Crystal record: NbVSnS (Imm2)

This crystal was built from NbVSiS (Imm2; itself made from NbP by substitution) by replacing Si by Sn.

PBE: plane-wave DFT (VASP), gave the structure

Computing times, on virtual CPUs of a shared server
Method | k-points | One run
PBE (VASP) | 13×13×13 | 2.5 min on 2 CPUs
TPSS (VASP) | 13×13×13 | 8.2 min on 2 CPUs
One run is the wall time to compute the 4-atom cell from scratch, at fixed geometry with those k-points, plus any analysis of its bands, orbitals and charges, which differs between methods.

The density of states is a broadened average over interpolated bands, and can be 20% or more from the value at the Fermi level itself. The formation energy's elemental references include the S8 molecule. The Fermi velocity is from interpolated bands, which at times puts it 10 to 20% too low.

The crystal is orthorhombic (Imm2). Its primitive cell in JSON:
{"lattice_angstrom": [[0.0, -3.4938, 0.0], [-3.2988, 0.0, 0.0], [1.6494, -1.7469, -6.0136]], "species": ["Sn", "S", "V", "Nb"], "fractional": [[0.0803, 0.9197, 0.8394], [0.3392, 0.1608, 0.3216], [0.4776, 0.5224, 0.0448], [0.7682, 0.7318, 0.4636]]}

Property | PBE
Formation energy (eV/atom) | −0.340
Volume per atom (Å³) | 17.33
Density of states at E_F (states/eV per atom) | 0.54
Mean Fermi velocity (10⁵ m/s) | 2.9

It has no band gap in PBE, and the states at the Fermi level are mainly V d and Nb d. The machine-learned potential PET-OMat-S has no result, as it relaxes the crystal to another structure.